Magnetic moments of Co3TeF12 (I4/mmm)

The starting structure is that of Cu3SbF12 (Im-3m), with Cu replaced by Co, and Sb replaced by Te.

VASP relaxed the atoms and the lattice in PBE+U, with PBE PAW potentials (F, Co, Te), a 520 eV cutoff, Gaussian smearing of 0.05 eV, U = 3.32 eV on Co d and 4×4×4 k-points along the computed cell's own vectors. r2SCAN was run once at that geometry, with no U, from the same starting spins. The spins are collinear and spin–orbit coupling is left out, so no moment has an orbital part. An atom's moment is the part within a sphere round it, so the atoms' moments needn't add up to the cell's. In a test, such moments on V to Ni lay typically 0.2 to 0.4 μB from measured ordered moments. In a test, a search of spin orders like the one below ended with antiparallel spins for three in four known antiferromagnets, and with parallel ones for seven in eight ferromagnets.

Computing times, on virtual CPUs of a shared Intel Xeon server
Method | k-points | Work | Runs | Total CPU time
PBE+U (VASP) | 4×4×4 | 1 cell of 16 atoms, relaxed | 44 | 50 h
r2SCAN (VASP) | 4×4×4 | 1 cell of 16 atoms, fixed geometry | 1 | 69 min
A total includes any relaxation, mostly from another method's geometry, and further runs for band edges, spin states, other properties or references, whose cells and meshes can differ.

A machine-learned potential finds that the relaxed structure, once disturbed, distorts and gains about 27 meV per atom or more. The PBE+U formation energy is against the pure elements, each relaxed by the same method but with no U on Co. It includes the fitted corrections of Wang et al. (2021) that the Materials Project uses: −0.462 eV for each F and −1.638 eV for each Co. In a test on known compounds, such values lay typically 0.05 eV per atom from measured enthalpies, and over 0.18 in one case of ten. It doesn't show whether the crystal is stable against other compounds.

Property | Method and value
Net spin moment of the 16-atom cell | PBE+U gives 5.00 μB, r2SCAN gives 4.40 μB
Formation energy | PBE+U gives −2.244 eV/atom
Volume | PBE+U gives 15.99 Å³ per atom

In PBE+U the state given has antiparallel spins that don't cancel, and a gap at the computed k-points. Its spins started with sizes of 4 μB on Co. The crystal was first relaxed from a start with parallel spins, and one other pattern of signs was then tried at that geometry. That lay 16 meV per atom of Co below the first state, so it was relaxed in its turn and is the one given. The first had parallel spins, with a net moment of 8.60 μB for this cell. An order that wasn't tried may lie lower. The relaxation kept the symmetry of the atoms and their starting spins. Any distortions of under 0.02 Å were then averaged out. The crystal started in the space group Im-3m and ended in I4/mmm. That change may belong to this one state at 0 K, and need not be seen in a sample. r2SCAN reached another spin state than PBE+U did.

The crystal is tetragonal (I4/mmm). Its 16-atom cell in JSON:
{"lattice_angstrom": [[-3.9939, 4.0098, 3.9939], [3.9939, -4.0098, 3.9939], [3.9939, 4.0098, -3.9939]], "species": ["F", "F", "F", "F", "F", "F", "F", "F", "F", "F", "F", "F", "Co", "Co", "Co", "Te"], "fractional": [[0.25, 0.5, 0.75], [0.2562, 0.2562, 0.0], [0.0, 0.7438, 0.7438], [0.0, 0.2562, 0.2562], [0.2531, 0.0, 0.2531], [0.7438, 0.7438, 0.0], [0.7469, 0.0, 0.7469], [0.75, 0.5, 0.25], [0.5, 0.736, 0.236], [0.5, 0.264, 0.764], [0.764, 0.264, 0.5], [0.236, 0.736, 0.5], [0.5, 0.5, 0.0], [0.0, 0.5, 0.5], [0.5, 0.0, 0.5], [0.0, 0.0, 0.0]]}

Spin moments in μB, in the same order of atoms:
PBE+U: 0.15 0.06 0.06 0.06 0.00 0.06 0.00 0.15 0.14 0.14 0.14 0.14 3.26 3.26 −2.73 0.04
r2SCAN: 0.16 0.05 0.05 0.05 −0.04 0.05 −0.04 0.16 0.11 0.11 0.11 0.11 3.17 3.17 −2.88 0.03